Computed properties of NbV3C2N2 (Pmm2)

This crystal was modelled from NbW3C2N2 (Pmm2; itself made from WN by substitution) by replacing W by V.

PBEsol: plane-wave DFT (Quantum ESPRESSO), gave the structure
PET-MAD-S 1.6: machine-learned potential, relaxed for itself

Computing times, on virtual CPUs of a shared server
Method | k-points | One run
PBEsol (Quantum ESPRESSO) | 12×6×7 | 1.9 min on 8 CPUs
r2SCAN (VASP) | 12×6×7 | not given
PET-MAD-S 1.6 | n/a | under 1 s on 1 CPU
One run is the wall time to compute the 8-atom cell from scratch, at fixed geometry with those k-points, plus any analysis of its bands, orbitals and charges, which differs between methods.

The density of states is a broadened average over interpolated bands, and can be 20% or more from the value at the Fermi level itself. The formation energy's elemental references include diamond-cubic C.

Property | Method and value
Formation energy (eV/atom) | PBEsol gives −0.760, PET-MAD-S 1.6 gives −0.861
Volume per atom (Å³) | PBEsol gives 9.26, PET-MAD-S 1.6 gives 9.45
Bulk modulus (GPa) | PET-MAD-S 1.6 gives 280
Density of states at E_F (states/eV per atom) | PBEsol gives 0.72

It has no band gap in PBEsol, and the states at the Fermi level are mainly V d.

At 0 K, PET-MAD-S 1.6 finds no imaginary vibration in a supercell of 64 atoms.

The crystal is orthorhombic (Pmm2). Its primitive cell in POSCAR format:
NbV3C2N2
1.0
2.8338 0 0
0 5.3659 0
0 0 4.8738
C N Nb V
2 2 1 3
Direct
0.5 0.7551 0.1595
0.5 0.2449 0.1595
0 0.7623 0.6714
0 0.2377 0.6714
0.5 0.5 0.503
0 0 0.997
0 0.5 0.0053
0.5 0 0.4996